Crystal record: GdBr2I (Cmcm)

GdBr2I was derived from AcBr2I (Cmcm) by replacing Ac by Gd.

Method
Our DFT code relaxed the cell in PBEsol, with our DFT code's soft PAW datasets, plane waves to 590 eV, Gaussian smearing of 0.1 eV. That geometry also served for the hybrid HSE06 (VASP). A copy was also relaxed with r2SCAN (our DFT code).

Computing times, on virtual CPUs of a shared Intel Xeon server
Method | k-points | One run
PBEsol (our DFT code) | 8×8×4 | 2.2 min on 12 CPUs
r2SCAN (our DFT code) | 8×8×4 | 1.7 min on 16 CPUs
MVS (VASP) | 8×8×4 | not given
DD-r2SCANH (VASP) | 5×5×2 | not given
HSE06 (VASP) | 5×5×2 | not given
One run is the wall time to compute the 8-atom cell from scratch, at fixed geometry with those k-points, plus any analysis of its bands, orbitals and charges, which differs between methods. One run of DD-r2SCANH (VASP) leaves out the run for its permittivity.

The cell's proportions changed by 36% as it relaxed. Spin-orbit coupling is left out of the properties listed below, though the crystal holds I. The formation energy's elemental references include the Br2 molecule and the I2 molecule. PBEsol: Without U the 4f levels lie too near the Fermi level. HSE06: An open 4f shell can settle in one of several states. r2SCAN: Without U the 4f levels lie too near the Fermi level. Bulk GdBr2I was computed with parallel spins. At its relaxed geometry under PBEsol, the lower of two antiparallel starts ends within 15 meV per magnetic atom, so the true order is left open.

Properties
Property | PBEsol | HSE06 | r2SCAN
Band gap (eV) | 1.13 | 3.11 | 2.20
Formation energy (eV/atom) | −1.921 | n/a | −2.075
Spin moment per atom (μB) | 1.75 | 1.75 | 1.75
Volume per atom (Å³) | 31.64 | n/a | 33.47

In PBEsol the valence edge is mainly I p and Br p; the conduction edge is mainly Gd f. The machine-learned potential PET-OMat-S has no result, as it relaxes the parent to another structure.

Stability
At 0 K, PBEsol finds no imaginary vibration at the zone centre.

Structure
The crystal is orthorhombic, Cmcm (No. 63), with a = 4.025 Å, b = 13.906 Å, c = 9.045 Å. Its sites are Br 8f (0, 0.1599, 0.069); I 4c (0, 0.4232, 1/4); Gd 4c (0, 0.2406, 3/4).